Crystal record: Cd2Hg2S3Te (Pmmm)

The starting structure is that of CdS (Pmmn), with 1/4 of the S replaced by Te and 1/2 of the Cd replaced by Hg in one ordered arrangement.

How was it computed?
r2SCAN: meta-GGA DFT (VASP), gave the structure
HSE06: hybrid DFT (VASP), at the r2SCAN geometry
PBEsol: plane-wave DFT (VASP), relaxed for itself
SevenNet-l3i5: machine-learned potential, relaxed for itself

Computing times, on virtual CPUs of a shared Intel Xeon server
Method | k-points | One run
r2SCAN (VASP) | 9×6×5 | not given
r2SCAN (GPAW) | 9×6×5 | 2.8 min on 8 CPUs
PBEsol (VASP) | 9×6×5 | not given
SCAN (VASP) | 9×6×5 | not given
TM (VASP) | 9×6×5 | not given
HSE06 (VASP) | 8×6×4 | not given
SevenNet-l3i5 | n/a | under 1 s on 1 CPU
One run is the wall time to compute the 8-atom cell from scratch, at fixed geometry with those k-points, plus any analysis of its bands, orbitals and charges, which differs between methods. HSE06 (VASP) takes its exact exchange from every second k-point along each axis.

A machine-learned potential finds that this structure, once disturbed, distorts and gains at least 90 meV per atom. The formation energy's elemental references include the S8 molecule. HSE06 tends to make a metal's bands too wide and its moments too large, so a GGA is often nearer to measurement. The density of states is a broadened average over interpolated bands, and can be 20% or more from the value at the Fermi level itself.

Where are the atoms?
The crystal is orthorhombic (Pmmm). Its primitive cell in extended XYZ format, in Å:
8
Lattice="3.9393 0 0 0 5.8165 0 0 0 7.9382" pbc="T T T"
S 0 2.908 3.045
S 1.97 0 4.961
S 0 2.908 6.878
Cd 1.97 2.908 0.992
Cd 1.97 2.908 4.961
Te 1.97 0 0.992
Hg 0 0 3.141
Hg 0 0 6.781

What does the calculation predict?
Property | Method and value
Formation energy (eV/atom) | r2SCAN gives −0.306, PBEsol gives −0.230, SevenNet-l3i5 gives −0.196
Volume per atom (Å³) | r2SCAN gives 22.74, PBEsol gives 21.95, SevenNet-l3i5 gives 23.40
Density of states at E_F (states/eV per atom) | r2SCAN gives 0.20, HSE06 gives 0.10, PBEsol gives 0.26

It has no band gap in r2SCAN. It has none in HSE06 either.

What is known of its stability?
At 0 K, SevenNet-l3i5 finds it unstable, with imaginary vibration at the zone centre (down to 72i cm⁻¹).